TaNb2Co8Ni (Pmm2)

The starting structure is that of NbCo3 (Pm-3m), with 1/3 of the Nb replaced by Ta and 1/9 of the Co replaced by Ni in one ordered arrangement.

How was it computed?
We optimised the atoms and lattice with plane-wave PBE in our DFT code, keeping the symmetry. We then ran LDA (VASP) on the result. For comparison we relaxed it with the machine-learned potential PET-OMat-S and r2SCAN (our DFT code).

Computing times, on virtual CPUs of a shared Intel Xeon (Granite Rapids) server
Method | k-points | One run
PBE (our DFT code) | 8×8×3 | 80 s on 16 CPUs
r2SCAN (our DFT code) | 8×8×3 | 76 s on 16 CPUs
PET-OMat-S | n/a | under 1 s on 1 CPU
One run is the wall time to compute the 12-atom cell from scratch, at fixed geometry with those k-points, plus any analysis of its bands, orbitals and charges, which differs between methods.

The density of states is a broadened average over interpolated bands, and can be 20% or more from the value at the Fermi level itself. The orbitals' densities at the program's own Fermi level add up to more than the PBE density of states. Two such values in three are over 10% too low, and some by half. The spins were started parallel, and another order may lie lower.

Where are the atoms?
data_TaNb2Co8Ni
_symmetry_space_group_name_H-M 'Pmm2'
_symmetry_Int_Tables_number 25
_cell_length_a 3.628
_cell_length_b 3.655
_cell_length_c 10.958
_cell_angle_alpha 90
_cell_angle_beta 90
_cell_angle_gamma 90
loop_
_atom_site_label
_atom_site_fract_x
_atom_site_fract_y
_atom_site_fract_z
Co1 0.5 0.5 0
Co2 0 0.5 0.8337
Co3 0.5 0 0.8336
Co4 0.5 0.5 0.6665
Co5 0.5 0 0.4999
Co6 0.5 0.5 0.3335
Co7 0 0.5 0.1665
Co8 0.5 0 0.1666
Ni1 0 0.5 0.5001
Nb1 0 0 0.9999
Nb2 0 0 0.3301
Ta1 0 0 0.6695

What does the calculation predict?
Formation energy (eV/atom): PBE gives −0.205, PET-OMat-S gives −0.196, r2SCAN gives −0.086
Bulk modulus (GPa): PET-OMat-S gives 208
Density of states within 0.4 eV of E_F (states/eV per atom): PBE gives 0.85, r2SCAN gives 0.51, LDA gives 1.07

What is known of its stability?
At 0 K, PET-OMat-S finds no imaginary vibration in a supercell of 48 atoms.